Relaxed structures: Mo4Au3O12

Biaxial strain was applied to Mo4Au3O12 in the (001) plane. Positive strain is tensile. Indices refer to the conventional cell of the ordered crystal (Im-3). The atoms and the rest of the lattice relaxed, so that the only stress is the imposed one.

Mo4Au3O12 (Im-3), -2% biaxial strain in the (001) plane, relaxed in r2SCAN (VASP):
{"group": "Immm", "cell": {"a": 7.526, "b": 7.526, "c": 7.778}, "sites": [["Au", "2b", 0, 0.5, 0.5], ["Au", "2c", 0, 0, 0.5], ["Au", "2d", 0, 0.5, 0], ["Mo", "8k", 0.25, 0.25, 0.25], ["O", "8l", 0, 0.2909, 0.2042], ["O", "8m", 0.2013, 0, 0.2829], ["O", "8n", 0.2132, 0.2942, 0.5]]}

Mo4Au3O12 (Im-3), -2% biaxial strain in the (001) plane, relaxed in PBEsol (VASP):
{"group": "Immm", "cell": {"a": 7.48, "b": 7.48, "c": 7.737}, "sites": [["Au", "2b", 0, 0.5, 0.5], ["Au", "2c", 0, 0, 0.5], ["Au", "2d", 0, 0.5, 0], ["Mo", "8k", 0.25, 0.25, 0.25], ["O", "8l", 0, 0.2942, 0.2001], ["O", "8m", 0.1969, 0, 0.2859], ["O", "8n", 0.211, 0.2982, 0.5]]}

Mo4Au3O12 (Im-3), -1% biaxial strain in the (001) plane, relaxed in r2SCAN (VASP):
{"group": "Immm", "cell": {"a": 7.603, "b": 7.603, "c": 7.725}, "sites": [["Au", "2b", 0, 0.5, 0.5], ["Au", "2c", 0, 0, 0.5], ["Au", "2d", 0, 0.5, 0], ["Mo", "8k", 0.25, 0.25, 0.25], ["O", "8l", 0, 0.2878, 0.2058], ["O", "8m", 0.2045, 0, 0.2841], ["O", "8n", 0.2141, 0.2934, 0.5]]}

Mo4Au3O12 (Im-3), -1% biaxial strain in the (001) plane, relaxed in PBEsol (VASP):
{"group": "Immm", "cell": {"a": 7.556, "b": 7.556, "c": 7.683}, "sites": [["Au", "2b", 0, 0.5, 0.5], ["Au", "2c", 0, 0, 0.5], ["Au", "2d", 0, 0.5, 0], ["Mo", "8k", 0.25, 0.25, 0.25], ["O", "8l", 0, 0.291, 0.201], ["O", "8m", 0.2001, 0, 0.2873], ["O", "8n", 0.2107, 0.2981, 0.5]]}

Mo4Au3O12 (Im-3), +1% biaxial strain in the (001) plane, relaxed in r2SCAN (VASP):
{"group": "Immm", "cell": {"a": 7.639, "b": 7.757, "c": 7.757}, "sites": [["Au", "2b", 0, 0.5, 0.5], ["Au", "2c", 0, 0, 0.5], ["Au", "2d", 0, 0.5, 0], ["Mo", "8k", 0.25, 0.25, 0.25], ["O", "8l", 0, 0.2841, 0.2086], ["O", "8m", 0.2091, 0, 0.2826], ["O", "8n", 0.2146, 0.2895, 0.5]]}

Mo4Au3O12 (Im-3), +1% biaxial strain in the (001) plane, relaxed in PBEsol (VASP):
{"group": "Immm", "cell": {"a": 7.59, "b": 7.709, "c": 7.709}, "sites": [["Au", "2b", 0, 0.5, 0.5], ["Au", "2c", 0, 0, 0.5], ["Au", "2d", 0, 0.5, 0], ["Mo", "8k", 0.25, 0.25, 0.25], ["O", "8l", 0, 0.288, 0.2024], ["O", "8m", 0.2038, 0, 0.2868], ["O", "8n", 0.2098, 0.296, 0.5]]}

Mo4Au3O12 (Im-3), +2% biaxial strain in the (001) plane, relaxed in r2SCAN (VASP) (doubtful):
{"group": "Immm", "cell": {"a": 7.605, "b": 7.834, "c": 7.834}, "sites": [["Au", "2b", 0, 0.5, 0.5], ["Au", "2c", 0, 0, 0.5], ["Au", "2d", 0, 0.5, 0], ["Mo", "8k", 0.25, 0.25, 0.25], ["O", "8l", 0, 0.2806, 0.21], ["O", "8m", 0.2127, 0, 0.2818], ["O", "8n", 0.2139, 0.2884, 0.5]]}

Mo4Au3O12 (Im-3), +2% biaxial strain in the (001) plane, relaxed in PBEsol (VASP):
{"group": "Immm", "cell": {"a": 7.551, "b": 7.785, "c": 7.785}, "sites": [["Au", "2b", 0, 0.5, 0.5], ["Au", "2c", 0, 0, 0.5], ["Au", "2d", 0, 0.5, 0], ["Mo", "8k", 0.25, 0.25, 0.25], ["O", "8l", 0, 0.2872, 0.2033], ["O", "8m", 0.2052, 0, 0.2852], ["O", "8n", 0.2093, 0.2941, 0.5]]}

Mo4Au3O12 (Im-3), +2% biaxial strain in the (001) plane, other dimensions held, relaxed in r2SCAN (VASP):
{"group": "Immm", "cell": {"a": 7.68, "b": 7.834, "c": 7.834}, "sites": [["Au", "2b", 0, 0.5, 0.5], ["Au", "2c", 0, 0, 0.5], ["Au", "2d", 0, 0.5, 0], ["Mo", "8k", 0.25, 0.25, 0.25], ["O", "8l", 0, 0.2804, 0.2119], ["O", "8m", 0.214, 0, 0.281], ["O", "8n", 0.2156, 0.2867, 0.5]]}

Mo4Au3O12 (Im-3), +2% biaxial strain in the (001) plane, other dimensions held, relaxed in PBEsol (VASP):
{"group": "Immm", "cell": {"a": 7.633, "b": 7.785, "c": 7.785}, "sites": [["Au", "2b", 0, 0.5, 0.5], ["Au", "2c", 0, 0, 0.5], ["Au", "2d", 0, 0.5, 0], ["Mo", "8k", 0.25, 0.25, 0.25], ["O", "8l", 0, 0.286, 0.2062], ["O", "8m", 0.2061, 0, 0.2865], ["O", "8n", 0.2118, 0.2937, 0.5]]}
